Computed properties of CaLu2SnO6 (R3)

This crystal was derived from CaY2SnO6 (R3) by replacing Y by Lu.

Method
Our DFT code relaxed the cell in r2SCAN, with our DFT code's soft PAW datasets, plane waves to 500 eV, Gaussian smearing of 0.02 eV. That geometry also served for the hybrid HSE06 (our DFT code). A copy was also relaxed with PBEsol (our DFT code) and the machine-learned potential SevenNet-0.

Computing times, on virtual CPUs of a shared AMD EPYC server
Method | k-points | One run
r2SCAN (our DFT code) | 6×6×6 | 80 s on 1 CPU
PBEsol (our DFT code) | 6×6×6 | 39 s on 1 CPU
r2SCAN+D3(BJ) (our DFT code) | 6×6×6 | 45 s on 1 CPU
MGGAC (VASP) | 6×6×6 | not given
HSE06 (our DFT code) | 3×3×3 | 42 s on 1 CPU
DD-r2SCANH (our DFT code) | 3×3×3 | 74 s on 1 CPU
HSE06+BSE (VASP) | 5×5×5 | not given
SevenNet-0 | n/a | under 1 s on 1 CPU
One run is the wall time to compute the 10-atom cell from scratch, at fixed geometry with those k-points, plus any analysis of its bands, orbitals and charges, which differs between methods. One run of DD-r2SCANH (our DFT code) leaves out the run for its permittivity. The time of a method with +BSE in its name includes its semilocal bands and screening, but not the run whose gap it borrows.

Structure
data_CaLu2SnO6
_symmetry_space_group_name_H-M 'R3'
_symmetry_Int_Tables_number 146
_cell_length_a 5.601
_cell_length_b 5.601
_cell_length_c 14.869
_cell_angle_alpha 90
_cell_angle_beta 90
_cell_angle_gamma 120
loop_
_atom_site_label
_atom_site_fract_x
_atom_site_fract_y
_atom_site_fract_z
O1 0.0212 0.3251 0.1142
O2 0.317 0.3783 0.2743
Ca1 0 0 0.9986
Lu1 0 0 0.2158
Lu2 0 0 0.7203
Sn1 0 0 0.5116

Ca has 6 O at 2.26 to 2.46 Å; Lu has 6 O at 2.15 to 2.32 Å; Sn has 6 O at 2.07 to 2.12 Å.

Properties
Property | r2SCAN | HSE06 | PBEsol | SevenNet-0
Band gap (eV) | 3.92 | 5.11 | 3.22 | n/a
Formation energy (eV/atom) | −3.131 | n/a | −2.930 | −2.975
Volume per atom (Å³) | 13.47 | n/a | 13.36 | 13.72
Mean static permittivity | 12.2 | n/a | 13.1 | n/a
Bulk modulus (GPa) | n/a | n/a | 145 | 136
Harmonic-mean electron mass (m_e) | 0.428 | n/a | 0.408 | n/a
Long-wavelength refractive index | 1.95 | n/a | 2.04 | n/a

In r2SCAN the gap is nearly direct; the valence edge is mainly O p. Excitons were added by the Bethe-Salpeter equation (HSE06+BSE, in VASP), on PBEsol bands moved rigidly to the gap of HSE06. The equation's k-mesh and limited bands can put its refractive index 5% off, or 10% near the absorption edge. HSE06's gap is often 1 to 3 eV too narrow in a wide-gap crystal, and about 1 eV in a thin film, which puts the excitons too low by as much, and an index up to 15% too high. In HSE06+BSE, the mean refractive index at 589 nm is 2.04.

Stability
At 0 K, r2SCAN finds no imaginary vibration at the zone centre.